Relaxed structures: GaAlB2N4

Biaxial strain was applied to GaAlB2N4 in the (100) plane. Positive strain is tensile. Indices refer to the conventional cell of the ordered crystal (Cm). The atoms and the rest of the lattice relaxed, so that the only stress is the imposed one.

GaAlB2N4 (Cm), relaxed in r2SCAN (VASP):
{"group": "Cm", "cell": {"a": 10.489, "b": 2.842, "c": 5.007, "beta": 117.05}, "sites": [["Al", "2a", 0.4949, 0.5, 0.3246], ["B", "2a", 0.0039, 0.5, 0.8538], ["B", "2a", 0.2469, 0, 0.9095], ["Ga", "2a", 0.2555, 0.5, 0.4238], ["N", "2a", 0.056, 0.5, 0.193], ["N", "2a", 0.0654, 0, 0.7499], ["N", "2a", 0.2989, 0.5, 0.0956], ["N", "2a", 0.3285, 0, 0.6999]]}

GaAlB2N4 (Cm), relaxed in TM (VASP):
{"group": "Cm", "cell": {"a": 10.454, "b": 2.832, "c": 5.01, "beta": 116.81}, "sites": [["Al", "2a", 0.0057, 0, 0.6753], ["B", "2a", 0.2535, 0.5, 0.0906], ["B", "2a", 0.4956, 0, 0.1472], ["Ga", "2a", 0.2444, 0, 0.5746], ["N", "2a", 0.1703, 0.5, 0.2975], ["N", "2a", 0.2021, 0, 0.9065], ["N", "2a", 0.4344, 0.5, 0.25], ["N", "2a", 0.444, 0, 0.8083]]}

GaAlB2N4 (Cm), -0.8% biaxial strain in the (100) plane, relaxed in r2SCAN (VASP):
{"group": "Cm", "cell": {"a": 10.495, "b": 2.82, "c": 4.967, "beta": 116.71}, "sites": [["Al", "2a", 0.4939, 0.5, 0.3248], ["B", "2a", 0.0046, 0.5, 0.853], ["B", "2a", 0.2478, 0, 0.9099], ["Ga", "2a", 0.2541, 0.5, 0.4233], ["N", "2a", 0.0559, 0.5, 0.1932], ["N", "2a", 0.0657, 0, 0.7501], ["N", "2a", 0.2988, 0.5, 0.0957], ["N", "2a", 0.3292, 0, 0.7]]}

GaAlB2N4 (Cm), -0.8% biaxial strain in the (100) plane, relaxed in PBEsol (Quantum ESPRESSO):
{"group": "Cm", "cell": {"a": 10.471, "b": 2.81, "c": 4.969, "beta": 116.57}, "sites": [["Al", "2a", 0.4935, 0.5, 0.3256], ["B", "2a", 0.0048, 0.5, 0.8523], ["B", "2a", 0.2475, 0, 0.9097], ["Ga", "2a", 0.2542, 0.5, 0.4235], ["N", "2a", 0.0562, 0.5, 0.1918], ["N", "2a", 0.0661, 0, 0.7519], ["N", "2a", 0.2977, 0.5, 0.0935], ["N", "2a", 0.33, 0, 0.7015]]}

GaAlB2N4 (Cm), -0.8% biaxial strain in the (100) plane, relaxed in TM (VASP):
{"group": "Cm", "cell": {"a": 10.465, "b": 2.809, "c": 4.971, "beta": 116.48}, "sites": [["Al", "2a", 0.0066, 0, 0.6738], ["B", "2a", 0.2525, 0.5, 0.0905], ["B", "2a", 0.4951, 0, 0.1475], ["Ga", "2a", 0.2462, 0, 0.5772], ["N", "2a", 0.1696, 0.5, 0.2981], ["N", "2a", 0.2019, 0, 0.9066], ["N", "2a", 0.4338, 0.5, 0.2487], ["N", "2a", 0.4443, 0, 0.8077]]}

GaAlB2N4 (Cm), -1.6% biaxial strain in the (100) plane, relaxed in r2SCAN (VASP):
{"group": "Cm", "cell": {"a": 10.502, "b": 2.797, "c": 4.927, "beta": 116.36}, "sites": [["Al", "2a", 0.0071, 0, 0.6751], ["B", "2a", 0.2513, 0.5, 0.0897], ["B", "2a", 0.4948, 0, 0.1476], ["Ga", "2a", 0.2472, 0, 0.5772], ["N", "2a", 0.17, 0.5, 0.2998], ["N", "2a", 0.2013, 0, 0.9043], ["N", "2a", 0.4341, 0.5, 0.2497], ["N", "2a", 0.4442, 0, 0.8066]]}

GaAlB2N4 (Cm), -1.6% biaxial strain in the (100) plane, relaxed in PBEsol (Quantum ESPRESSO):
{"group": "Cm", "cell": {"a": 10.477, "b": 2.787, "c": 4.929, "beta": 116.21}, "sites": [["Al", "2a", 0.0076, 0, 0.6743], ["B", "2a", 0.2518, 0.5, 0.09], ["B", "2a", 0.4945, 0, 0.1483], ["Ga", "2a", 0.2472, 0, 0.5768], ["N", "2a", 0.1691, 0.5, 0.2983], ["N", "2a", 0.2024, 0, 0.9064], ["N", "2a", 0.4335, 0.5, 0.2479], ["N", "2a", 0.4439, 0, 0.8079]]}

GaAlB2N4 (Cm), -2.4% biaxial strain in the (100) plane, relaxed in r2SCAN (VASP):
{"group": "Cm", "cell": {"a": 10.51, "b": 2.774, "c": 4.887, "beta": 115.99}, "sites": [["Al", "2a", 0.0082, 0, 0.675], ["B", "2a", 0.2504, 0.5, 0.0893], ["B", "2a", 0.494, 0, 0.1482], ["Ga", "2a", 0.2487, 0, 0.5776], ["N", "2a", 0.1692, 0.5, 0.2998], ["N", "2a", 0.2015, 0, 0.9042], ["N", "2a", 0.4337, 0.5, 0.2495], ["N", "2a", 0.4443, 0, 0.8064]]}

GaAlB2N4 (Cm), -2.4% biaxial strain in the (100) plane, relaxed in PBEsol (Quantum ESPRESSO):
{"group": "Cm", "cell": {"a": 10.483, "b": 2.765, "c": 4.889, "beta": 115.83}, "sites": [["Al", "2a", 0.0088, 0, 0.6742], ["B", "2a", 0.251, 0.5, 0.0897], ["B", "2a", 0.4938, 0, 0.1489], ["Ga", "2a", 0.2486, 0, 0.5771], ["N", "2a", 0.1682, 0.5, 0.2982], ["N", "2a", 0.2026, 0, 0.9063], ["N", "2a", 0.433, 0.5, 0.2478], ["N", "2a", 0.444, 0, 0.8077]]}

GaAlB2N4 (Cm), -2.4% biaxial strain in the (100) plane, other dimensions held, relaxed in r2SCAN (VASP):
{"group": "Cm", "cell": {"a": 10.438, "b": 2.774, "c": 4.887, "beta": 116.5}, "sites": [["Al", "2a", 0.0073, 0, 0.6745], ["B", "2a", 0.2516, 0.5, 0.0901], ["B", "2a", 0.4948, 0, 0.1481], ["Ga", "2a", 0.2473, 0, 0.5775], ["N", "2a", 0.1694, 0.5, 0.2994], ["N", "2a", 0.2016, 0, 0.905], ["N", "2a", 0.4338, 0.5, 0.2492], ["N", "2a", 0.4441, 0, 0.8062]]}

GaAlB2N4 (Cm), -2.4% biaxial strain in the (100) plane, other dimensions held, relaxed in PBEsol (Quantum ESPRESSO):
{"group": "Cm", "cell": {"a": 10.415, "b": 2.765, "c": 4.889, "beta": 116.37}, "sites": [["Al", "2a", 0.0078, 0, 0.6738], ["B", "2a", 0.2521, 0.5, 0.0904], ["B", "2a", 0.4945, 0, 0.1489], ["Ga", "2a", 0.2473, 0, 0.577], ["N", "2a", 0.1686, 0.5, 0.2978], ["N", "2a", 0.2027, 0, 0.9071], ["N", "2a", 0.4333, 0.5, 0.2475], ["N", "2a", 0.4438, 0, 0.8075]]}

GaAlB2N4 (Cm), -2.4% biaxial strain in the (100) plane, other dimensions held, relaxed in TM (VASP):
{"group": "Cm", "cell": {"a": 10.404, "b": 2.763, "c": 4.89, "beta": 116.25}, "sites": [["Al", "2a", 0.008, 0, 0.6735], ["B", "2a", 0.2524, 0.5, 0.0909], ["B", "2a", 0.4945, 0, 0.1485], ["Ga", "2a", 0.2471, 0, 0.5772], ["N", "2a", 0.1682, 0.5, 0.2973], ["N", "2a", 0.2025, 0, 0.9074], ["N", "2a", 0.4333, 0.5, 0.2484], ["N", "2a", 0.4441, 0, 0.8069]]}
